Relaxed structures: TiRh4Zn2Al

Superlattices of TiRh4Zn2Al and TiRh4Cd2Al were built with (001) interfaces. Each has n planes of Zn and then n of Cd, and n was varied. Each stands free: its atoms and lattice relaxed, so the two kinds of layer share one in-plane lattice. The two pure crystals are given unstrained, in the same structure.

TiRh4Zn2Al (P4/mmm), relaxed in PBEsol (Quantum ESPRESSO):
{"group": "P4/mmm", "cell": {"a": 4.215, "c": 6.009}, "sites": [["Al", "1d", 0.5, 0.5, 0.5], ["Rh", "4i", 0, 0.5, 0.2538], ["Ti", "1a", 0, 0, 0], ["Zn", "1b", 0, 0, 0.5], ["Zn", "1c", 0.5, 0.5, 0]]}

TiRh4ZnCdAl (P4/mmm), 1 + 1 superlattice, relaxed in PBEsol (Quantum ESPRESSO):
{"group": "P4/mmm", "cell": {"a": 4.283, "c": 6.159}, "sites": [["Al", "1d", 0.5, 0.5, 0.5], ["Cd", "1b", 0, 0, 0.5], ["Rh", "4i", 0, 0.5, 0.2421], ["Ti", "1a", 0, 0, 0], ["Zn", "1c", 0.5, 0.5, 0]]}

TiRh4ZnCdAl (P4mm), 2 + 2 superlattice, relaxed in PBEsol (Quantum ESPRESSO):
{"group": "P4mm", "cell": {"a": 4.277, "c": 12.317}, "sites": [["Al", "1b", 0.5, 0.5, 0.2453], ["Al", "1b", 0.5, 0.5, 0.755], ["Cd", "1a", 0, 0, 0.2459], ["Cd", "1b", 0.5, 0.5, 0.5045], ["Rh", "2c", 0, 0.5, 0.1161], ["Rh", "2c", 0, 0.5, 0.3737], ["Rh", "2c", 0, 0.5, 0.6373], ["Rh", "2c", 0, 0.5, 0.8729], ["Ti", "1a", 0, 0, 0.5047], ["Ti", "1a", 0, 0, 0.9949], ["Zn", "1a", 0, 0, 0.7537], ["Zn", "1b", 0.5, 0.5, 0.9958]]}

TiRh4ZnCdAl (P4/mmm), 3 + 3 superlattice, relaxed in r2SCAN (VASP):
{"group": "P4/mmm", "cell": {"a": 4.307, "c": 18.55}, "sites": [["Al", "1d", 0.5, 0.5, 0.5], ["Al", "2h", 0.5, 0.5, 0.173], ["Cd", "1c", 0.5, 0.5, 0], ["Cd", "2g", 0, 0, 0.1727], ["Rh", "4i", 0, 0.5, 0.0877], ["Rh", "4i", 0, 0.5, 0.2592], ["Rh", "4i", 0, 0.5, 0.4215], ["Ti", "1a", 0, 0, 0], ["Ti", "2g", 0, 0, 0.3399], ["Zn", "1b", 0, 0, 0.5], ["Zn", "2h", 0.5, 0.5, 0.3394]]}

TiRh4ZnCdAl (P4/mmm), 3 + 3 superlattice, relaxed in PBEsol (Quantum ESPRESSO):
{"group": "P4/mmm", "cell": {"a": 4.28, "c": 18.467}, "sites": [["Al", "1d", 0.5, 0.5, 0.5], ["Al", "2h", 0.5, 0.5, 0.1729], ["Cd", "1c", 0.5, 0.5, 0], ["Cd", "2g", 0, 0, 0.1727], ["Rh", "4i", 0, 0.5, 0.0876], ["Rh", "4i", 0, 0.5, 0.2592], ["Rh", "4i", 0, 0.5, 0.4213], ["Ti", "1a", 0, 0, 0], ["Ti", "2g", 0, 0, 0.3399], ["Zn", "1b", 0, 0, 0.5], ["Zn", "2h", 0.5, 0.5, 0.3393]]}

TiRh4Cd2Al (P4/mmm), relaxed in PBEsol (Quantum ESPRESSO):
{"group": "P4/mmm", "cell": {"a": 4.361, "c": 6.234}, "sites": [["Al", "1d", 0.5, 0.5, 0.5], ["Cd", "1b", 0, 0, 0.5], ["Cd", "1c", 0.5, 0.5, 0], ["Rh", "4i", 0, 0.5, 0.253], ["Ti", "1a", 0, 0, 0]]}
